Relaxed structures: SnSiO4

In SnSiO4, every Sn atom was replaced by Ge or Zr. Each began in the structure of SnSiO4, and the atoms and the lattice relaxed within its symmetry.

GeSiO4 (C2221), relaxed in PBE (VASP):
{"group": "C222_1", "cell": {"a": 7.181, "b": 7.19, "c": 7.114}, "sites": [["Ge", "4a", 0.1906, 0.5, 0.5], ["O", "8c", 0.0448, 0.3142, 0.5626], ["O", "8c", 0.1784, 0.0577, 0.8003], ["Si", "4b", 0, 0.1904, 0.75]]}

GeSiO4 (C2221), held on the lattice of SnSiO4, relaxed in PBE (VASP):
{"group": "C222_1", "cell": {"a": 7.436, "b": 7.444, "c": 7.571}, "sites": [["Ge", "4b", 0, 0.2883, 0.75], ["O", "8c", 0.0821, 0.1627, 0.9285], ["O", "8c", 0.1691, 0.4298, 0.6675], ["Si", "4a", 0.2114, 0, 0]]}

GeSiO4 (C2221), held on the lattice of SnSiO4, relaxed in r2SCAN (our DFT code):
{"group": "C222_1", "cell": {"a": 7.204, "b": 7.228, "c": 7.416}, "sites": [["Ge", "4b", 0, 0.2979, 0.75], ["O", "8c", 0.07, 0.1704, 0.936], ["O", "8c", 0.1774, 0.4405, 0.6744], ["Si", "4a", 0.2011, 0, 0]]}
